Computed properties of ZnSnPBi (Pmm2)

This crystal was modelled from ZnSnPAs (Pmm2; itself made from ZnSnP2 by substitution) by replacing As by Bi.

r2SCAN: meta-GGA DFT (VASP), gave the structure
PBE: plane-wave DFT (GPAW), relaxed for itself
MACE-MPA-0: machine-learned potential, relaxed for itself
PBE+D3(BJ): plane-wave DFT (Quantum ESPRESSO), at the r2SCAN geometry

Computing times, on virtual CPUs of a shared server
Method | k-points | One run
r2SCAN (VASP) | 10×10×7 | not given
r2SCAN (GPAW) | 10×10×7 | 8.5 min on 6 CPUs
PBE (GPAW) | 10×10×7 | 8.3 min on 2 CPUs
PBE+D3(BJ) (Quantum ESPRESSO) | 10×10×7 | not given
r2SCAN+D3(BJ) (VASP) | 10×10×7 | not given
MACE-MPA-0 | n/a | under 1 s on 1 CPU
One run is the wall time to compute the 4-atom cell from scratch, at fixed geometry with those k-points, plus any analysis of its bands, orbitals and charges, which differs between methods.

The density of states is a broadened average over interpolated bands, and can be 20% or more from the value at the Fermi level itself. The formation energy's elemental references include orthorhombic P. The Fermi velocity is from interpolated bands, which at times puts it 10 to 20% too low.

data_ZnSnPBi
_symmetry_space_group_name_H-M 'Pmm2'
_symmetry_Int_Tables_number 25
_cell_length_a 4.267
_cell_length_b 4.288
_cell_length_c 6.156
_cell_angle_alpha 90
_cell_angle_beta 90
_cell_angle_gamma 90
loop_
_atom_site_label
_atom_site_fract_x
_atom_site_fract_y
_atom_site_fract_z
P1 0 0.5 0.2211
Zn1 0 0 0.0409
Bi1 0.5 0 0.772
Sn1 0.5 0.5 0.466

Property | r2SCAN | PBE | MACE-MPA-0 | PBE+D3(BJ)
Formation energy (eV/atom) | −0.013 | 0.008 | 0.019 | n/a
Volume per atom (Å³) | 28.16 | 29.11 | 28.62 | n/a
Density of states at E_F (states/eV per atom) | 0.15 | 0.19 | n/a | 0.18
Mean Fermi velocity (10⁵ m/s) | n/a | 4.0 | n/a | 4.0

It has no band gap in r2SCAN.

At 0 K, MACE-MPA-0 finds almost no stiffness against one strain.